Hexagonal Na2AuAgZn2 from first principles

Na2AuAgZn2 was built from Li2AuAgZn2 (P-6m2; itself made from LiAuSn by substitution) by replacing Li by Na.

How was it computed?
VASP relaxed the cell in PBE, with PBE PAW potentials (Na_pv, Zn, Ag, Au), a 520 eV cutoff, Gaussian smearing of 0.1 eV. A copy was also relaxed with the machine-learned potential SevenNet-l3i5.

Computing times, on virtual CPUs of a shared server
Method | k-points | One run
PBE (VASP) | 10×10×8 | 2.7 min on 1 CPU
SevenNet-l3i5 | n/a | under 1 s on 1 CPU
One run is the wall time to compute the 6-atom cell from scratch, at fixed geometry with those k-points, plus any analysis of its bands, orbitals and charges, which differs between methods.

A machine-learned potential finds that this structure, once disturbed, distorts and gains at least 32 meV per atom. The density of states is a broadened average over interpolated bands, and can be 20% or more from the value at the Fermi level itself.

Where are the atoms?
The crystal is hexagonal (P-6m2). Its primitive cell in POSCAR format:
Na2AuAgZn2
1.0
4.6909 0 0
-2.3455 4.0625 0
0 0 6.2623
Na Zn Ag Au
2 2 1 1
Direct
0.6667 0.3333 0.7466
0.6667 0.3333 0.2534
0.3333 0.6667 0
0 0 0.5
0 0 0
0.3333 0.6667 0.5

What is known of its stability?
At 0 K, SevenNet-l3i5 finds no imaginary vibration in a supercell of 48 atoms.

What does the calculation predict?
Formation energy (eV/atom): PBE gives −0.118, SevenNet-l3i5 gives −0.133
Volume per atom (Å³): PBE gives 19.89, SevenNet-l3i5 gives 19.36
Bulk modulus (GPa): SevenNet-l3i5 gives 35
Density of states at E_F (states/eV per atom): PBE gives 0.32

It has no band gap in PBE.